Relaxed structures: TiPdSi2

In TiPdSi2 at 6 GPa, every Ti atom was replaced by Zr or Nb. Each began in the structure of TiPdSi2, and the atoms and the lattice relaxed at 6 GPa within its symmetry.

ZrPdSi2 (P21/m), at 6 GPa, relaxed in PBEsol (VASP):
{"group": "P2_1/m", "cell": {"a": 5.044, "b": 3.449, "c": 7.143, "beta": 92.95}, "sites": [["Pd", "2e", 0.1041, 0.75, 0.1638], ["Si", "2e", 0.1242, 0.25, 0.4293], ["Si", "2e", 0.3459, 0.25, 0.9723], ["Zr", "2e", 0.3839, 0.75, 0.6822]]}

NbPdSi2 (P21/m), at 6 GPa, relaxed in PBEsol (VASP):
{"group": "P2_1/m", "cell": {"a": 4.807, "b": 3.428, "c": 7.015, "beta": 92.45}, "sites": [["Nb", "2e", 0.3757, 0.75, 0.6891], ["Pd", "2e", 0.12, 0.75, 0.1655], ["Si", "2e", 0.1422, 0.25, 0.4401], ["Si", "2e", 0.3457, 0.25, 0.9628]]}
